Relaxed structures: Ba2Ni5Ge4

Films of Ba2Ni5Ge4 with (100) faces were cut to different thicknesses. Each has the bulk's composition, and bare surfaces. Indices refer to the conventional cell of the ordered crystal (C2/m). The in-plane lattice was held at the bulk's, and all atoms relaxed.

Ba2Ni5Ge4 (C2/m), relaxed in PBEsol (GPAW):
{"group": "C2/m", "cell": {"a": 12.325, "b": 3.981, "c": 9.513, "beta": 118.55}, "sites": [["Ba", "4i", 0.1779, 0, 0.1437], ["Ge", "4i", 0.033, 0.5, 0.8108], ["Ge", "4i", 0.1437, 0, 0.5548], ["Ni", "2d", 0, 0.5, 0.5], ["Ni", "4i", 0.0311, 0, 0.6948], ["Ni", "4i", 0.1622, 0.5, 0.4221]]}

The (100) surface of Ba2Ni5Ge4 (C2/m), 5.4 Å film, relaxed in PBEsol (GPAW):
11
Lattice="9.5118 0 0 0 3.9817 0 0 0 16.8548" pbc="T T F"
Ba 3.552 1.991 6.572
Ge 7.199 1.991 6.8
Ni 5.855 0 7.059
Ge 0.912 0 7.63
Ni 9.289 1.991 7.965
Ni 7.703 0 8.427
Ni 6.117 1.991 8.89
Ge 4.982 0 9.225
Ni 0.039 0 9.795
Ge 8.207 1.991 10.055
Ba 2.343 1.991 10.283

The (100) surface of Ba2Ni5Ge4 (C2/m), 10.8 Å film, relaxed in PBEsol (GPAW):
22
Lattice="9.5118 0 0 0 3.9817 0 0 0 22.265" pbc="T T F"
Ba 3.439 1.991 6.565
Ge 7.296 1.991 6.713
Ni 6.019 0 6.907
Ge 0.861 0 7.926
Ni 9.296 1.991 8.038
Ni 7.791 0 8.439
Ni 6.047 1.991 8.717
Ge 4.892 0 8.898
Ge 8.034 1.991 9.958
Ni 9.438 0 10.189
Ba 2.565 1.991 10.345
Ba 6.276 0 11.92
Ni 8.916 1.991 12.076
Ge 0.808 0 12.307
Ge 3.95 1.991 13.367
Ni 2.795 0 13.547
Ni 1.051 1.991 13.826
Ni 9.058 0 14.227
Ge 7.98 1.991 14.339
Ni 2.823 1.991 15.358
Ge 1.546 0 15.552
Ba 5.402 0 15.7

The (100) surface of Ba2Ni5Ge4 (C2/m), 16.2 Å film, relaxed in PBEsol (GPAW):
33
Lattice="9.5118 0 0 0 3.9817 0 0 0 27.6751" pbc="T T F"
Ba 3.442 1.991 6.547
Ge 7.299 1.991 6.727
Ni 6.025 0 6.901
Ge 0.882 0 7.902
Ni 9.308 1.991 8.044
Ni 7.793 0 8.431
Ni 6.044 1.991 8.731
Ge 4.88 0 8.881
Ge 8.035 1.991 9.961
Ni 9.451 0 10.16
Ba 2.58 1.991 10.334
Ba 6.224 0 11.914
Ni 8.962 1.991 12.064
Ge 0.809 0 12.279
Ni 2.798 0 13.505
Ge 3.876 1.991 13.476
Ni 1.139 1.991 13.838
Ni 8.991 0 14.17
Ge 7.913 1.991 14.199
Ge 1.468 0 15.396
Ni 2.827 1.991 15.611
Ba 5.565 0 15.761
Ba 9.209 1.991 17.341
Ni 2.338 0 17.515
Ge 3.754 1.991 17.714
Ge 6.909 0 18.794
Ni 5.745 1.991 18.945
Ni 3.996 0 19.244
Ni 2.481 1.991 19.632
Ge 1.395 0 19.773
Ni 5.764 0 20.774
Ge 4.49 1.991 20.948
Ba 8.347 1.991 21.128
